Cubic Cr12CoRu3 from first principles

Cr12CoRu3 was derived from Cr3Ir (Pm-3n) by replacing Ir by Ru, then replacing 25% of the Ru by Co in an ordered pattern.

Structure relaxed by r2SCAN in the program VASP. Relaxed separately: the machine-learned potential SevenNet-0.

Computing times, on virtual CPUs of a shared Intel Xeon server
Method | k-points | One run
r2SCAN (VASP) | 7×7×7 | not given
r2SCAN (GPAW) | 7×7×7 | 6.4 min on 8 CPUs
SevenNet-0 | n/a | under 1 s on 1 CPU
One run is the wall time to compute the 16-atom cell from scratch, at fixed geometry with those k-points, plus any analysis of its bands, orbitals and charges, which differs between methods.

The properties listed below are for a state with no moment on Co or Cr. The density of states is a broadened average over interpolated bands, and can be 20% or more from the value at the Fermi level itself.

Property | r2SCAN | SevenNet-0
Formation energy (eV/atom) | 0.315 | −0.070
Volume per atom (Å³) | 11.78 | 12.22
Bulk modulus (GPa) | n/a | 264
Density of states within 0.4 eV of E_F (states/eV per atom) | 1.21 | n/a

It has no band gap in r2SCAN, and the states at the Fermi level are mainly Cr d.

At 0 K, SevenNet-0 finds no imaginary vibration at the zone centre. In r2SCAN it is unstable against its elements.

The crystal is cubic (Fm-3). Its primitive cell in extended XYZ format, in Å:
16
Lattice="4.5511 0 4.5511 0 4.5511 4.5511 -4.5511 0 4.5511" pbc="T T T"
Cr 1.089 0 2.228
Cr 1.089 0 6.874
Cr -1.089 0 6.874
Cr -1.089 0 2.228
Cr 2.323 3.462 9.102
Cr -2.323 3.462 9.102
Cr -2.323 1.089 4.551
Cr 2.323 1.089 4.551
Cr 0 2.323 3.462
Cr 0 2.228 8.013
Cr 0 2.228 10.191
Cr 0 2.323 5.64
Co 0 0 0
Ru 0 0 4.551
Ru -2.276 2.276 6.827
Ru 2.276 2.276 6.827